Relaxed structures: CaPd2Ge2

Films of CaPd2Ge2 with (100) faces were cut to different thicknesses. Each has the bulk's composition, and bare surfaces. Indices refer to the conventional cell of the ordered crystal (I4/mmm). The in-plane lattice was held at the bulk's, and all atoms relaxed.

The (100) surface of CaPd2Ge2 (I4/mmm), 4.4 Å film, relaxed in PBE (VASP):
10
Lattice="10.1938 0 0 0 4.3525 0 0 0 15.1764" pbc="T T F"
Ge 1.309 2.176 6.26
Ge 8.885 2.176 6.26
Pd 2.415 0 6.732
Pd 7.779 0 6.732
Ca 5.097 2.176 6.841
Ca 0 0 8.335
Pd 2.682 2.176 8.445
Pd 7.512 2.176 8.445
Ge 3.788 0 8.916
Ge 6.406 0 8.916

The (100) surface of CaPd2Ge2 (I4/mmm), 6.5 Å film, relaxed in PBE (VASP):
15
Lattice="10.1938 0 0 0 4.3525 0 0 0 17.3527" pbc="T T F"
Ge 1.315 2.176 6.362
Ge 8.878 2.176 6.362
Pd 2.407 0 6.711
Pd 7.787 0 6.711
Ca 5.097 2.176 6.676
Ca 0 0 8.676
Ge 3.85 0 8.676
Ge 6.344 0 8.676
Pd 2.519 2.176 8.676
Pd 7.675 2.176 8.676
Pd 2.407 0 10.641
Pd 7.787 0 10.641
Ca 5.097 2.176 10.677
Ge 1.315 2.176 10.99
Ge 8.878 2.176 10.99

The (100) surface of CaPd2Ge2 (I4/mmm), 8.7 Å film, relaxed in PBE (VASP):
20
Lattice="10.1938 0 0 0 4.3525 0 0 0 19.5291" pbc="T T F"
Ge 1.314 2.176 6.289
Ge 8.88 2.176 6.289
Pd 2.407 0 6.713
Pd 7.787 0 6.713
Ca 5.097 2.176 6.769
Ca 0 0 8.592
Pd 2.55 2.176 8.597
Pd 7.644 2.176 8.597
Ge 3.826 0 8.751
Ge 6.368 0 8.751
Ge 1.271 2.176 10.779
Ge 8.923 2.176 10.779
Pd 2.547 0 10.932
Pd 7.647 0 10.932
Ca 5.097 2.176 10.937
Ca 0 0 12.76
Pd 2.69 2.176 12.816
Pd 7.504 2.176 12.816
Ge 3.783 0 13.241
Ge 6.411 0 13.241
